Relaxed structures: Sc2FeGaC

In Sc2FeGaC, every Sc atom was replaced by Zr, La or Lu. Each began in the structure of Sc2FeGaC, and the atoms and the lattice relaxed within its symmetry.

Sc2FeGaC (P4/mmm), unstable to distortion according to a learned potential, relaxed in PBEsol (our DFT code):
{"group": "P4/mmm", "cell": {"a": 4.485, "c": 3.619}, "sites": [["C", "1b", 0, 0, 0.5], ["Fe", "1a", 0, 0, 0], ["Ga", "1c", 0.5, 0.5, 0], ["Sc", "2e", 0, 0.5, 0.5]]}

Sc2FeGaC (P4/mmm), unstable to distortion according to a learned potential, relaxed in vdW-DF2 (VASP):
{"group": "P4/mmm", "cell": {"a": 4.625, "c": 3.719}, "sites": [["C", "1b", 0, 0, 0.5], ["Fe", "1a", 0, 0, 0], ["Ga", "1c", 0.5, 0.5, 0], ["Sc", "2e", 0, 0.5, 0.5]]}

Sc2FeGaC (P4/mmm), unstable to distortion according to a learned potential, relaxed in r2SCAN+rVV10 (our DFT code):
{"group": "P4/mmm", "cell": {"a": 4.518, "c": 3.62}, "sites": [["C", "1b", 0, 0, 0.5], ["Fe", "1a", 0, 0, 0], ["Ga", "1c", 0.5, 0.5, 0], ["Sc", "2e", 0, 0.5, 0.5]]}

Sc2FeGaC (P4/mmm), unstable to distortion according to a learned potential, relaxed in HISS (our DFT code):
{"group": "P4/mmm", "cell": {"a": 4.526, "c": 3.576}, "sites": [["C", "1b", 0, 0, 0.5], ["Fe", "1a", 0, 0, 0], ["Ga", "1c", 0.5, 0.5, 0], ["Sc", "2e", 0, 0.5, 0.5]]}

Sc2FeGaC (P4/mmm), unstable to distortion according to a learned potential, relaxed in HSE06 (our DFT code):
{"group": "P4/mmm", "cell": {"a": 4.521, "c": 3.607}, "sites": [["C", "1b", 0, 0, 0.5], ["Fe", "1a", 0, 0, 0], ["Ga", "1c", 0.5, 0.5, 0], ["Sc", "2e", 0, 0.5, 0.5]]}

Zr2FeGaC (P4/mmm), spin-polarized, not the ground state, unstable to distortion according to a learned potential, relaxed in PBEsol (our DFT code):
{"group": "P4/mmm", "cell": {"a": 4.517, "c": 3.709}, "sites": [["C", "1b", 0, 0, 0.5], ["Fe", "1a", 0, 0, 0], ["Ga", "1c", 0.5, 0.5, 0], ["Zr", "2e", 0, 0.5, 0.5]]}

Zr2FeGaC (P4/mmm), spin-polarized, not the ground state, unstable to distortion according to a learned potential, relaxed in vdW-DF2 (VASP):
{"group": "P4/mmm", "cell": {"a": 4.659, "c": 3.839}, "sites": [["C", "1b", 0, 0, 0.5], ["Fe", "1a", 0, 0, 0], ["Ga", "1c", 0.5, 0.5, 0], ["Zr", "2e", 0, 0.5, 0.5]]}

Zr2FeGaC (P4/mmm), spin-polarized, not the ground state, unstable to distortion according to a learned potential, relaxed in r2SCAN+rVV10 (our DFT code):
{"group": "P4/mmm", "cell": {"a": 4.551, "c": 3.785}, "sites": [["C", "1b", 0, 0, 0.5], ["Fe", "1a", 0, 0, 0], ["Ga", "1c", 0.5, 0.5, 0], ["Zr", "2e", 0, 0.5, 0.5]]}

Zr2FeGaC (P4/mmm), spin-polarized, not the ground state, unstable to distortion according to a learned potential, relaxed in HISS (our DFT code):
{"group": "P4/mmm", "cell": {"a": 4.539, "c": 3.882}, "sites": [["C", "1b", 0, 0, 0.5], ["Fe", "1a", 0, 0, 0], ["Ga", "1c", 0.5, 0.5, 0], ["Zr", "2e", 0, 0.5, 0.5]]}

Zr2FeGaC (P4/mmm), spin-polarized, not the ground state, unstable to distortion according to a learned potential, relaxed in HSE06 (our DFT code):
{"group": "P4/mmm", "cell": {"a": 4.547, "c": 3.863}, "sites": [["C", "1b", 0, 0, 0.5], ["Fe", "1a", 0, 0, 0], ["Ga", "1c", 0.5, 0.5, 0], ["Zr", "2e", 0, 0.5, 0.5]]}

La2FeGaC (P4/mmm), spin-polarized, relaxed in PBEsol (our DFT code):
{"group": "P4/mmm", "cell": {"a": 5.282, "c": 3.652}, "sites": [["C", "1b", 0, 0, 0.5], ["Fe", "1a", 0, 0, 0], ["Ga", "1c", 0.5, 0.5, 0], ["La", "2e", 0, 0.5, 0.5]]}

La2FeGaC (P4/mmm), spin-polarized, relaxed in vdW-DF2 (VASP):
{"group": "P4/mmm", "cell": {"a": 5.52, "c": 3.773}, "sites": [["C", "1b", 0, 0, 0.5], ["Fe", "1a", 0, 0, 0], ["Ga", "1c", 0.5, 0.5, 0], ["La", "2e", 0, 0.5, 0.5]]}

La2FeGaC (P4/mmm), spin-polarized, relaxed in r2SCAN+rVV10 (our DFT code):
{"group": "P4/mmm", "cell": {"a": 5.383, "c": 3.702}, "sites": [["C", "1b", 0, 0, 0.5], ["Fe", "1a", 0, 0, 0], ["Ga", "1c", 0.5, 0.5, 0], ["La", "2e", 0, 0.5, 0.5]]}

La2FeGaC (P4/mmm), spin-polarized, relaxed in HISS (our DFT code) (doubtful):
{"group": "P4/mmm", "cell": {"a": 5.391, "c": 3.895}, "sites": [["C", "1b", 0, 0, 0.5], ["Fe", "1a", 0, 0, 0], ["Ga", "1c", 0.5, 0.5, 0], ["La", "2e", 0, 0.5, 0.5]]}

La2FeGaC (P4/mmm), spin-polarized, relaxed in HSE06 (our DFT code) (doubtful):
{"group": "P4/mmm", "cell": {"a": 5.388, "c": 3.873}, "sites": [["C", "1b", 0, 0, 0.5], ["Fe", "1a", 0, 0, 0], ["Ga", "1c", 0.5, 0.5, 0], ["La", "2e", 0, 0.5, 0.5]]}

Lu2FeGaC (P4/mmm), unstable to distortion according to a learned potential, relaxed in PBEsol (our DFT code):
{"group": "P4/mmm", "cell": {"a": 4.724, "c": 3.624}, "sites": [["C", "1b", 0, 0, 0.5], ["Fe", "1a", 0, 0, 0], ["Ga", "1c", 0.5, 0.5, 0], ["Lu", "2e", 0, 0.5, 0.5]]}

Lu2FeGaC (P4/mmm), unstable to distortion according to a learned potential, relaxed in vdW-DF2 (VASP):
{"group": "P4/mmm", "cell": {"a": 4.91, "c": 3.726}, "sites": [["C", "1b", 0, 0, 0.5], ["Fe", "1a", 0, 0, 0], ["Ga", "1c", 0.5, 0.5, 0], ["Lu", "2e", 0, 0.5, 0.5]]}

Lu2FeGaC (P4/mmm), unstable to distortion according to a learned potential, relaxed in r2SCAN+rVV10 (our DFT code):
{"group": "P4/mmm", "cell": {"a": 4.751, "c": 3.625}, "sites": [["C", "1b", 0, 0, 0.5], ["Fe", "1a", 0, 0, 0], ["Ga", "1c", 0.5, 0.5, 0], ["Lu", "2e", 0, 0.5, 0.5]]}

Lu2FeGaC (P4/mmm), unstable to distortion according to a learned potential, relaxed in HISS (our DFT code):
{"group": "P4/mmm", "cell": {"a": 4.793, "c": 3.59}, "sites": [["C", "1b", 0, 0, 0.5], ["Fe", "1a", 0, 0, 0], ["Ga", "1c", 0.5, 0.5, 0], ["Lu", "2e", 0, 0.5, 0.5]]}

Lu2FeGaC (P4/mmm), unstable to distortion according to a learned potential, relaxed in HSE06 (our DFT code):
{"group": "P4/mmm", "cell": {"a": 4.809, "c": 3.607}, "sites": [["C", "1b", 0, 0, 0.5], ["Fe", "1a", 0, 0, 0], ["Ga", "1c", 0.5, 0.5, 0], ["Lu", "2e", 0, 0.5, 0.5]]}

La2FeGaC (P4/mmm), held on the lattice of Sc2FeGaC, spin-polarized, relaxed in r2SCAN (our DFT code):
{"group": "P4/mmm", "cell": {"a": 4.532, "c": 3.625}, "sites": [["C", "1b", 0, 0, 0.5], ["Fe", "1a", 0, 0, 0], ["Ga", "1c", 0.5, 0.5, 0], ["La", "2e", 0, 0.5, 0.5]]}

La2FeGaC (P4/mmm), held on the lattice of Sc2FeGaC, spin-polarized, relaxed in PBEsol (our DFT code):
{"group": "P4/mmm", "cell": {"a": 4.485, "c": 3.619}, "sites": [["C", "1b", 0, 0, 0.5], ["Fe", "1a", 0, 0, 0], ["Ga", "1c", 0.5, 0.5, 0], ["La", "2e", 0, 0.5, 0.5]]}

La2FeGaC (P4/mmm), held on the lattice of Sc2FeGaC, spin-polarized, relaxed in vdW-DF2 (VASP):
{"group": "P4/mmm", "cell": {"a": 4.626, "c": 3.719}, "sites": [["C", "1b", 0, 0, 0.5], ["Fe", "1a", 0, 0, 0], ["Ga", "1c", 0.5, 0.5, 0], ["La", "2e", 0, 0.5, 0.5]]}

La2FeGaC (P4/mmm), held on the lattice of Sc2FeGaC, spin-polarized, relaxed in r2SCAN+rVV10 (our DFT code):
{"group": "P4/mmm", "cell": {"a": 4.518, "c": 3.62}, "sites": [["C", "1b", 0, 0, 0.5], ["Fe", "1a", 0, 0, 0], ["Ga", "1c", 0.5, 0.5, 0], ["La", "2e", 0, 0.5, 0.5]]}

La2FeGaC (P4/mmm), held on the lattice of Sc2FeGaC, spin-polarized, relaxed in HISS (our DFT code) (doubtful):
{"group": "P4/mmm", "cell": {"a": 4.526, "c": 3.576}, "sites": [["C", "1b", 0, 0, 0.5], ["Fe", "1a", 0, 0, 0], ["Ga", "1c", 0.5, 0.5, 0], ["La", "2e", 0, 0.5, 0.5]]}

La2FeGaC (P4/mmm), held on the lattice of Sc2FeGaC, spin-polarized, relaxed in HSE06 (our DFT code) (doubtful):
{"group": "P4/mmm", "cell": {"a": 4.521, "c": 3.607}, "sites": [["C", "1b", 0, 0, 0.5], ["Fe", "1a", 0, 0, 0], ["Ga", "1c", 0.5, 0.5, 0], ["La", "2e", 0, 0.5, 0.5]]}
